Crystal record: SrBi2 (Cmcm)

This crystal was derived from CaBi2 (Cmcm) by replacing Ca by Sr.

r2SCAN: meta-GGA DFT (VASP), gave the structure
PBEsol: plane-wave DFT (VASP), relaxed for itself
PET-OMat-S: machine-learned potential, relaxed for itself

Computing times, on virtual CPUs of a shared Intel Xeon server
Method | k-points | One run
r2SCAN (VASP) | 9×9×9 | 3.7 min on 16 CPUs
PBEsol (VASP) | 9×9×9 | 2.6 min on 6 CPUs
PET-OMat-S | n/a | under 1 s on 1 CPU
One run is the wall time to compute the 6-atom cell from scratch, at fixed geometry with those k-points, plus any analysis of its bands, orbitals and charges, which differs between methods.

In a related crystal, the density of states at E_F still moved on a denser k-mesh. The density of states is a broadened average over interpolated bands, and can be 20% or more from the value at the Fermi level itself.

The crystal is orthorhombic (Cmcm). Its primitive cell in POSCAR format:
SrBi2
1.0
2.4735 -9.0364 0
2.4735 9.0364 0
0 0 4.5757
Sr Bi
2 4
Direct
0.8963 0.1037 0.25
0.1037 0.8963 0.75
0.5594 0.4406 0.25
0.4406 0.5594 0.75
0.257 0.743 0.25
0.743 0.257 0.75

At 0 K, local-orbital BLYP in the program SIESTA finds it unstable, with imaginary vibration at the zone centre (down to 45i cm⁻¹).

Property | r2SCAN | PBEsol | PET-OMat-S
Formation energy (eV/atom) | −0.698 | −0.641 | −0.568
Volume per atom (Å³) | 34.09 | 32.30 | 34.62
Density of states at E_F (states/eV per atom) | 0.36 | 0.39 | n/a
Highest phonon at Γ (cm⁻¹) | n/a | n/a | 124

It has no band gap in r2SCAN, and the states at the Fermi level are mainly Bi p. Local-orbital BLYP in the program SIESTA disagrees on the volume per atom, giving 37.47 Å³.